Relaxed structures from a DFT study of Sb on Se's site in GeSe2 (I-42d)

They can include metastable forms and reference structures, such as a clean host or a free molecule. Learned potentials proposed many of the starting structures, and made any amorphous part.

A periodic cell (Ge32SbSe63, atomic moments summing to 0.5 μB), relaxed in r2SCAN+rVV10:
96
Lattice="0 -11.5864 -9.6418 -11.5864 0 -9.6418 11.5864 0 -9.6418" pbc="T T T"
Se -1.438 -10.104 -25.324
Ge -2.898 -8.702 -24.104
Ge 2.889 -8.62 -24.049
Se -4.346 -10.152 -22.902
Se 1.466 -10.132 -22.898
Se -1.471 -7.243 -22.896
Ge 2.895 -11.584 -21.689
Se -7.236 -10.199 -20.571
Se -1.454 -10.155 -20.497
Se 4.34 -10.144 -20.483
Se -4.363 -7.238 -20.504
Se 1.451 -7.215 -20.494
Se -1.466 -4.352 -20.495
Ge 5.8 -11.584 -19.291
Ge -0.006 -5.785 -19.294
Se -1.421 -1.467 -18.152
Sb -9.742 -10.165 -18.07
Se -4.377 -10.139 -18.086
Se 1.437 -10.138 -18.086
Se 7.244 -10.136 -18.09
Se -7.239 -7.241 -18.071
Se -1.436 -7.244 -18.091
Se 4.367 -7.238 -18.091
Se -4.356 -4.365 -18.098
Se 1.441 -4.347 -18.088
Ge -5.792 -8.679 -16.864
Ge 0 -8.69 -16.879
Ge 5.799 -8.693 -16.884
Ge -5.782 -2.911 -16.887
Ge -0.012 -2.896 -16.905
Ge -11.518 -8.656 -16.844
Se -1.45 -10.124 -15.673
Se 4.341 -10.134 -15.694
Se 7.234 -7.26 -15.662
Se -4.342 -7.239 -15.673
Se 1.446 -7.248 -15.675
Se -7.229 -4.366 -15.704
Se -1.44 -4.334 -15.676
Se 4.311 -4.321 -15.693
Se -4.327 -1.465 -15.701
Se 1.415 -1.444 -15.673
Se -7.228 -10.081 -15.592
Se -10.184 -7.169 -15.523
Ge -2.896 -8.684 -14.467
Ge 2.9 -8.694 -14.485
Ge -2.896 -2.903 -14.476
Ge 2.885 -2.881 -14.467
Se -4.341 -10.125 -13.266
Se 1.469 -10.144 -13.277
Se -1.459 -7.233 -13.268
Se 4.329 -7.235 -13.276
Se -10.099 -4.347 -13.267
Se -4.338 -4.34 -13.263
Se 1.449 -4.342 -13.264
Se 7.242 -4.347 -13.266
Se -7.213 -1.458 -13.343
Se -1.462 -1.454 -13.267
Se 4.33 -1.446 -13.262
Se -7.215 -7.236 -13.195
Ge -2.894 -11.58 -12.069
Ge -2.898 -5.789 -12.058
Ge 2.881 -5.806 -12.061
Ge 8.678 -5.797 -12.058
Ge -2.9 -0.008 -12.061
Ge -8.668 -5.773 -12.031
Se -10.179 -1.531 -11.024
Se -1.431 -10.175 -10.859
Se 1.41 -7.241 -10.857
Se -1.443 -4.352 -10.863
Se -4.344 -1.456 -10.856
Se 1.44 -1.44 -10.857
Se 7.232 -1.432 -10.873
Se -4.332 -7.229 -10.842
Se 4.315 -4.369 -10.842
Se -7.233 -4.328 -10.825
Ge 5.783 -5.801 -9.655
Ge -11.509 -0.04 -9.705
Ge -5.791 -0.014 -9.664
Ge -5.782 -5.785 -9.646
Ge -0.021 -5.792 -9.628
Ge -0.003 -0.001 -9.646
Se 1.433 -4.337 -8.454
Se -7.239 -1.447 -8.453
Se -1.433 -7.222 -8.389
Se -4.352 -4.333 -8.437
Se 4.37 -1.452 -8.442
Se -1.442 -1.444 -8.435
Ge -5.801 -2.894 -7.237
Ge -0.012 -2.906 -7.236
Se -1.468 -4.344 -6.038
Se -4.364 -1.455 -6.03
Se 1.447 -1.477 -6.036
Ge 2.917 -2.92 -4.86
Ge -2.91 -2.897 -4.833
Se -1.469 -1.452 -3.639
Ge 2.893 -0.072 -2.487

A periodic cell (Ge16SbSe31, atomic moments summing to 0.5 μB), relaxed in r2SCAN+rVV10:
48
Lattice="-11.5864 0 0 0 -11.5864 0 -5.7932 -5.7932 9.6418" pbc="T T T"
Ge -5.807 -5.804 0.004
Ge -0.025 -5.783 0.026
Se -1.429 -1.469 1.122
Se -4.388 -10.152 1.204
Se -7.237 -7.258 1.228
Se -4.371 -4.367 1.223
Se -10.151 -4.332 1.205
Se -7.245 -1.477 1.176
Sb -9.74 -10.22 1.258
Se -1.434 -7.229 1.251
Ge -11.528 -8.672 2.426
Ge -5.792 -8.693 2.439
Ge -11.604 -2.876 2.381
Ge -5.799 -2.902 2.417
Se -10.187 -13.002 3.619
Se -4.347 -13.033 3.595
Se -13.034 -10.137 3.574
Se -4.344 -7.271 3.648
Se -13.033 -4.319 3.605
Se -7.271 -4.314 3.62
Se -7.214 -10.099 3.726
Se -10.197 -7.178 3.749
Ge -8.712 -14.443 4.815
Ge -2.889 -8.748 4.81
Ge -2.901 -2.889 4.802
Ge -8.72 -8.629 4.87
Se -13.05 -13.057 6.043
Se -7.261 -13.03 6.033
Se -4.332 -10.199 6.023
Se -10.136 -10.141 6.032
Se -13.032 -7.27 5.969
Se -4.334 -4.365 5.974
Se -10.138 -4.307 6.038
Se -7.263 -7.23 6.077
Ge -8.695 -11.577 7.244
Ge -14.51 -5.868 7.157
Ge -8.692 -5.743 7.248
Ge -14.492 -11.627 7.254
Se -15.993 -7.331 8.257
Se -13.071 -15.99 8.378
Se -10.138 -13.026 8.446
Se -7.243 -10.137 8.436
Se -10.141 -7.216 8.423
Se -7.225 -15.932 8.451
Se -15.983 -13.043 8.455
Se -13.061 -10.168 8.457
Ge -17.314 -5.83 9.57
Ge -11.606 -5.803 9.625

A periodic cell (Ge16SbSe31, charge +1), relaxed in HSE06:
48
Lattice="-11.5864 0 0 0 -11.5864 0 -5.7932 -5.7932 9.6418" pbc="T T T"
Ge -5.941 -11.486 0.122
Se -1.269 -7.347 1.146
Se -1.52 -1.475 1.128
Se -4.434 -10.087 1.236
Se -7.191 -7.165 1.24
Se -10.184 -4.312 1.191
Se -4.334 -4.339 1.198
Se -7.226 -1.552 1.212
Sb -9.617 -10.816 1.488
Ge -11.315 -8.74 2.313
Ge -11.708 -2.93 2.336
Ge -5.75 -2.938 2.447
Ge -5.752 -8.561 2.474
Se -12.898 -10.064 3.539
Se -4.328 -13.068 3.637
Se -10.339 -13 3.61
Se -10.129 -7.173 3.635
Se -4.224 -7.189 3.618
Se -13.046 -4.376 3.621
Se -7.323 -4.286 3.584
Se -7.165 -9.971 3.739
Ge -8.696 -14.363 4.766
Ge -14.345 -8.65 4.769
Ge -14.479 -2.933 4.833
Ge -8.72 -8.571 4.882
Se -4.178 -10.178 5.894
Se -7.268 -12.931 5.954
Se -10.127 -10.102 6.004
Se -4.386 -4.338 6.016
Se -10.132 -4.214 5.993
Se -13.01 -13.156 6.076
Se -13.012 -7.145 6.056
Se -7.334 -7.18 6.159
Ge -14.399 -11.607 7.192
Ge -8.695 -11.535 7.221
Ge -14.663 -5.905 7.196
Ge -8.73 -5.634 7.265
Se -16.122 -7.454 8.152
Se -15.924 -12.984 8.363
Se -10.11 -12.999 8.421
Se -13.01 -10.149 8.416
Se -7.231 -10.135 8.428
Se -10.337 -6.993 8.378
Se -7.18 -15.944 8.515
Se -13.62 -15.991 8.85
Ge -5.764 -5.971 9.541
Ge -11.551 -11.561 9.615
Ge -5.772 -11.576 9.595

A periodic cell (Ge16SbSe31, net moment 1 μB), relaxed in HSE06:
48
Lattice="-11.5864 0 0 0 -11.5864 0 -5.7932 -5.7932 9.6418" pbc="T T T"
Ge -5.828 -11.563 0.006
Ge -0.004 -5.792 0.004
Se -1.448 -1.488 1.119
Se -4.401 -10.134 1.226
Se -7.226 -7.23 1.222
Se -1.396 -7.24 1.23
Se -10.161 -4.338 1.197
Se -4.387 -4.346 1.21
Se -7.243 -1.458 1.184
Sb -9.761 -10.306 1.337
Ge -11.492 -8.658 2.421
Ge -5.792 -8.654 2.439
Ge -11.625 -2.9 2.365
Ge -5.809 -2.89 2.41
Se -4.345 -13.052 3.596
Se -10.197 -13.035 3.591
Se -13.006 -10.079 3.584
Se -4.315 -7.254 3.624
Se -13.042 -4.327 3.602
Se -7.28 -4.301 3.605
Se -7.219 -10.037 3.721
Se -10.177 -7.172 3.736
Ge -8.715 -14.445 4.805
Ge -14.466 -8.71 4.815
Ge -2.904 -2.902 4.805
Ge -8.714 -8.602 4.888
Se -13.053 -13.06 6.018
Se -7.282 -13.004 6.002
Se -4.314 -10.17 6.01
Se -10.13 -10.12 6.027
Se -13.038 -7.249 6
Se -10.133 -4.296 6.037
Se -4.333 -4.345 6.009
Se -7.268 -7.205 6.102
Ge -14.478 -11.613 7.22
Ge -8.702 -11.568 7.228
Ge -14.519 -5.849 7.181
Ge -8.696 -5.722 7.257
Se -16.003 -7.297 8.279
Se -13.109 -15.978 8.424
Se -15.953 -13.024 8.426
Se -10.134 -13.008 8.441
Se -13.052 -10.174 8.433
Se -7.236 -10.161 8.428
Se -10.152 -7.162 8.441
Se -7.223 -15.939 8.479
Ge -11.594 -11.586 9.635
Ge -17.336 -5.834 9.607

A periodic cell (Ge16SbSe31, charge -1), relaxed in HSE06:
48
Lattice="-11.5864 0 0 0 -11.5864 0 -5.7932 -5.7932 9.6418" pbc="T T T"
Ge -11.596 -5.864 0.065
Sb -9.831 -10.053 1.135
Se -1.419 -1.505 1.089
Se -4.39 -10.138 1.184
Se -7.213 -7.243 1.203
Se -10.179 -4.359 1.219
Se -4.381 -4.351 1.21
Se -7.239 -1.419 1.198
Se -1.469 -7.151 1.366
Ge -11.563 -8.704 2.422
Ge -5.792 -8.685 2.42
Ge -11.597 -2.865 2.375
Ge -5.807 -2.879 2.393
Se -10.11 -13.012 3.536
Se -4.351 -13.04 3.588
Se -13.049 -10.131 3.623
Se -4.339 -7.268 3.614
Se -13.024 -4.281 3.626
Se -7.249 -4.31 3.593
Se -7.209 -10.085 3.686
Se -10.211 -7.23 3.75
Ge -2.905 -14.457 4.814
Ge -8.713 -8.655 4.843
Ge -2.919 -8.736 4.812
Ge -8.719 -2.884 4.784
Se -7.277 -13.054 6.009
Se -10.101 -10.167 6.028
Se -4.371 -10.148 6.04
Se -13.08 -7.253 5.969
Se -10.128 -4.326 6.005
Se -4.326 -4.337 5.996
Se -13.108 -13.008 6.054
Se -7.286 -7.253 6.081
Ge -8.678 -11.606 7.238
Ge -14.514 -5.833 7.185
Ge -8.704 -5.761 7.247
Ge -14.55 -11.584 7.287
Se -13.019 -15.983 8.345
Se -15.982 -7.272 8.301
Se -7.23 -15.977 8.445
Se -7.184 -10.221 8.424
Se -13.029 -10.149 8.419
Se -10.169 -7.227 8.404
Se -10.133 -13.023 8.451
Se -15.858 -13.091 8.581
Ge -17.299 -17.376 9.638
Ge -11.593 -11.582 9.625
Ge -11.599 -5.796 9.608

A periodic cell (Ge16SbSe31, charge +1), relaxed in DD-RSH-CAM:
48
Lattice="-11.5864 0 0 0 -11.5864 0 -5.7932 -5.7932 9.6418" pbc="T T T"
Ge -5.94 -11.488 0.121
Se -1.271 -7.35 1.145
Se -1.52 -1.477 1.133
Se -4.436 -10.088 1.238
Se -7.194 -7.169 1.24
Se -10.179 -4.313 1.189
Se -4.328 -4.34 1.198
Se -7.228 -1.544 1.213
Sb -9.628 -10.813 1.498
Ge -11.321 -8.737 2.32
Ge -11.705 -2.933 2.332
Ge -5.753 -2.937 2.435
Ge -5.753 -8.561 2.471
Se -12.902 -10.059 3.541
Se -4.33 -13.08 3.636
Se -10.34 -13.003 3.603
Se -10.122 -7.179 3.638
Se -4.22 -7.195 3.614
Se -13.046 -4.364 3.626
Se -7.324 -4.276 3.583
Se -7.168 -9.963 3.739
Ge -8.698 -14.36 4.766
Ge -14.348 -8.652 4.774
Ge -14.483 -2.934 4.844
Ge -8.715 -8.57 4.891
Se -7.262 -12.931 5.949
Se -4.183 -10.178 5.898
Se -10.132 -10.104 5.995
Se -4.389 -4.34 6.025
Se -10.127 -4.214 5.995
Se -13.007 -13.152 6.071
Se -13.013 -7.149 6.053
Se -7.327 -7.175 6.16
Ge -14.399 -11.607 7.186
Ge -8.694 -11.533 7.206
Ge -14.658 -5.905 7.194
Ge -8.729 -5.636 7.266
Se -16.118 -7.447 8.155
Se -15.922 -12.976 8.364
Se -10.11 -12.983 8.417
Se -13.009 -10.155 8.413
Se -7.229 -10.147 8.423
Se -10.332 -6.992 8.381
Se -7.178 -15.945 8.51
Se -13.622 -16.009 8.855
Ge -5.772 -5.975 9.538
Ge -11.554 -11.559 9.622
Ge -5.771 -11.577 9.601

A periodic cell (Ge16SbSe31, net moment 1 μB), relaxed in DD-RSH-CAM:
48
Lattice="-11.5864 0 0 0 -11.5864 0 -5.7932 -5.7932 9.6418" pbc="T T T"
Ge -5.826 -11.565 0.001
Se -1.439 -1.491 1.118
Se -4.411 -10.134 1.229
Se -7.223 -7.232 1.223
Se -1.383 -7.238 1.229
Se -10.167 -4.339 1.196
Se -4.393 -4.346 1.209
Se -7.236 -1.456 1.183
Sb -9.768 -10.305 1.334
Ge -11.496 -8.656 2.436
Ge -5.793 -8.653 2.443
Ge -11.625 -2.903 2.368
Ge -5.808 -2.888 2.41
Se -4.346 -13.051 3.595
Se -10.196 -13.037 3.588
Se -13.006 -10.091 3.585
Se -4.315 -7.252 3.624
Se -13.042 -4.327 3.604
Se -7.281 -4.295 3.602
Se -7.22 -10.038 3.72
Se -10.174 -7.167 3.737
Ge -8.717 -14.446 4.803
Ge -14.464 -8.711 4.804
Ge -2.906 -2.902 4.8
Ge -8.712 -8.602 4.882
Se -13.063 -13.06 6.017
Se -7.29 -13.004 6
Se -4.302 -10.167 6.009
Se -10.119 -10.119 6.025
Se -13.051 -7.251 6.001
Se -10.127 -4.298 6.037
Se -4.325 -4.345 6.011
Se -7.277 -7.205 6.103
Ge -14.478 -11.613 7.224
Ge -8.701 -11.568 7.232
Ge -14.518 -5.848 7.188
Ge -8.696 -5.722 7.263
Se -16.001 -7.3 8.277
Se -13.112 -15.978 8.432
Se -15.952 -13.023 8.429
Se -10.134 -13.006 8.44
Se -13.051 -10.177 8.435
Se -7.236 -10.157 8.425
Se -10.149 -7.164 8.441
Se -7.225 -15.936 8.479
Ge -11.594 -11.589 9.635
Ge -5.798 -11.582 9.639
Ge -17.34 -5.837 9.597

A periodic cell (Ge16SbSe31, charge -1), relaxed in DD-RSH-CAM:
48
Lattice="-11.5864 0 0 0 -11.5864 0 -5.7932 -5.7932 9.6418" pbc="T T T"
Ge -11.593 -5.857 0.063
Sb -9.837 -10.067 1.147
Se -1.42 -1.51 1.092
Se -4.386 -10.139 1.181
Se -7.206 -7.246 1.203
Se -10.181 -4.353 1.217
Se -4.378 -4.35 1.208
Se -7.235 -1.423 1.196
Se -1.464 -7.157 1.348
Ge -11.563 -8.702 2.421
Ge -5.79 -8.689 2.416
Ge -11.596 -2.862 2.375
Ge -5.808 -2.884 2.388
Se -10.113 -13.019 3.545
Se -4.353 -13.05 3.585
Se -13.05 -10.122 3.625
Se -4.344 -7.275 3.613
Se -13.023 -4.267 3.633
Se -7.249 -4.302 3.599
Se -7.206 -10.074 3.693
Se -10.207 -7.239 3.752
Ge -2.908 -14.455 4.821
Ge -2.92 -8.732 4.814
Ge -8.72 -2.884 4.791
Ge -8.714 -8.656 4.853
Se -7.274 -13.056 6.01
Se -10.105 -10.167 6.031
Se -4.364 -10.151 6.035
Se -13.077 -7.254 5.965
Se -10.128 -4.328 6.006
Se -4.327 -4.337 5.996
Se -13.108 -13.006 6.054
Se -7.285 -7.253 6.08
Ge -8.68 -11.607 7.23
Ge -14.513 -5.835 7.176
Ge -8.704 -5.763 7.242
Ge -14.547 -11.581 7.284
Se -13.017 -15.994 8.339
Se -15.978 -7.261 8.303
Se -7.236 -15.981 8.446
Se -13.026 -10.152 8.418
Se -7.192 -10.228 8.424
Se -10.167 -7.217 8.41
Se -10.133 -13.01 8.454
Se -15.873 -13.084 8.562
Ge -11.594 -11.578 9.63
Ge -17.307 -5.792 9.64
Ge -11.599 -5.795 9.613

A periodic cell (Ge16SbSe31, net moment 1 μB), relaxed in HSE06:
48
Lattice="-11.5864 0 0 0 -11.5864 0 -5.7932 -5.7932 9.6418" pbc="T T T"
Ge -5.806 -5.803 0
Ge -0.028 -5.782 0.03
Se -1.404 -1.446 1.148
Sb -9.754 -10.123 1.206
Se -4.408 -10.149 1.203
Se -7.235 -7.243 1.218
Se -10.165 -4.352 1.224
Se -4.397 -4.358 1.221
Se -7.224 -1.466 1.177
Se -1.433 -7.201 1.266
Ge -11.544 -8.655 2.43
Ge -5.815 -8.696 2.422
Ge -11.594 -2.876 2.387
Ge -5.807 -2.896 2.422
Se -4.343 -13.052 3.599
Se -10.164 -13.035 3.621
Se -13.031 -10.128 3.564
Se -4.348 -7.306 3.628
Se -13.024 -4.305 3.606
Se -7.264 -4.312 3.623
Se -7.262 -10.083 3.683
Se -10.208 -7.192 3.757
Ge -8.693 -14.45 4.825
Ge -2.894 -8.757 4.801
Ge -2.905 -2.902 4.806
Ge -8.724 -8.63 4.87
Se -7.272 -13.02 6.045
Se -4.327 -10.195 6.018
Se -10.122 -10.145 6.03
Se -13.049 -7.285 5.962
Se -4.324 -4.37 5.99
Se -10.12 -4.314 6.029
Se -13.08 -13.067 6.054
Se -7.266 -7.235 6.071
Ge -14.503 -5.875 7.155
Ge -8.69 -5.757 7.238
Ge -14.503 -11.623 7.255
Ge -8.698 -11.574 7.251
Se -15.98 -7.306 8.283
Se -13.047 -16.015 8.354
Se -7.244 -10.148 8.444
Se -10.121 -7.213 8.434
Se -7.215 -15.98 8.45
Se -15.981 -13.036 8.464
Se -10.138 -13.017 8.45
Se -13.064 -10.182 8.452
Ge -17.292 -5.822 9.599
Ge -11.595 -5.81 9.616

A periodic cell (Ge16SbSe31, net moment 1 μB), relaxed in DD-RSH-CAM:
48
Lattice="-11.5864 0 0 0 -11.5864 0 -5.7932 -5.7932 9.6418" pbc="T T T"
Ge -5.807 -5.806 0.01
Ge -0.033 -5.779 0.034
Sb -9.765 -10.118 1.194
Se -4.411 -10.15 1.194
Se -7.239 -7.249 1.223
Se -10.162 -4.353 1.218
Se -4.393 -4.358 1.217
Se -7.231 -1.469 1.18
Se -1.395 -1.453 1.154
Se -1.429 -7.204 1.271
Ge -11.543 -8.653 2.439
Ge -5.809 -8.696 2.419
Ge -11.59 -2.885 2.39
Ge -5.803 -2.895 2.414
Se -4.342 -13.056 3.6
Se -10.163 -13.037 3.616
Se -13.031 -10.126 3.566
Se -4.345 -7.303 3.627
Se -13.027 -4.301 3.612
Se -7.264 -4.297 3.619
Se -7.263 -10.075 3.674
Se -10.203 -7.188 3.759
Ge -8.698 -14.451 4.827
Ge -2.899 -8.76 4.799
Ge -2.909 -2.904 4.811
Ge -8.727 -8.635 4.868
Se -7.274 -13.022 6.04
Se -4.33 -10.197 6.016
Se -10.121 -10.147 6.035
Se -13.057 -7.287 5.956
Se -4.32 -4.374 5.999
Se -10.111 -4.321 6.038
Se -13.081 -13.067 6.05
Se -7.274 -7.235 6.063
Ge -14.502 -11.623 7.249
Ge -8.695 -11.576 7.249
Ge -14.498 -5.876 7.16
Ge -8.68 -5.757 7.248
Se -15.976 -7.305 8.286
Se -13.04 -16.015 8.354
Se -7.244 -10.149 8.44
Se -10.122 -7.208 8.434
Se -7.215 -15.96 8.45
Se -15.98 -13.023 8.467
Se -10.139 -13.008 8.451
Se -13.064 -10.193 8.455
Ge -17.304 -5.825 9.588
Ge -11.6 -5.816 9.619
